Relaxed structures: WMo3S8

In WMo3S8, one Mo atom in 6 (site 2 of 2) was replaced by Fe or Sb. All runs used one cell of 24 atoms, in which the atoms and the lattice relaxed.

Fe substituting for Mo (site 2 of 2) in WMo3S8 (Imm2), 1 in 6, spin-polarized, relaxed in PBE+D3(BJ) (VASP):
24
Lattice="-6.2968 0.0001 -0.0002 -3.1482 0.0008 5.4534 1.5741 12.0211 2.7285" pbc="T T T"
S -4.723 1.567 0.908
S -1.573 1.572 0.911
W -3.148 0 1.823
S -3.193 4.5 1.793
S 0.044 4.499 1.794
S -3.194 7.52 1.792
S 0.045 7.521 1.793
S -6.299 1.573 3.633
S -3.146 1.574 3.634
Mo -6.285 6.011 3.643
Mo -3.16 6.011 3.643
S -3.146 10.449 3.636
S -0.002 10.45 3.635
Mo -7.871 0.001 4.539
Mo -4.723 0.004 4.539
S -4.723 4.438 4.545
S -4.723 7.584 4.546
S -1.574 4.5 4.597
S -1.574 7.521 4.599
W -4.723 12.019 4.551
Fe -7.872 6.011 6.364
Mo -4.722 6.011 6.35
S -4.722 10.45 6.367
S -1.575 10.454 6.365

Sb substituting for Mo (site 2 of 2) in WMo3S8 (Imm2), 1 in 6, spin-polarized, relaxed in PBE+D3(BJ) (VASP):
24
Lattice="-6.4512 -0.0002 -0.0013 -3.2245 0.0011 5.5876 1.6135 11.9386 2.797" pbc="T T T"
S -4.838 1.544 0.932
S -1.612 1.544 0.932
W -6.451 0.002 1.868
W -3.225 0.001 1.868
S -3.132 4.384 1.919
S -0.092 4.386 1.918
S -3.132 7.553 1.918
S -0.093 7.552 1.917
S -6.45 1.546 3.722
S -3.225 1.546 3.722
Mo -6.463 5.969 3.719
Mo -3.214 5.969 3.72
S -3.224 10.396 3.73
S 0.002 10.396 3.731
Mo -8.063 0.001 4.649
Mo -4.837 0 4.65
S -1.613 4.385 4.551
S -1.613 7.553 4.551
S -4.838 4.447 4.657
S -4.838 7.491 4.657
Sb -8.061 5.97 6.519
Mo -4.838 5.969 6.533
S -4.837 10.396 6.519
S -1.611 10.395 6.52
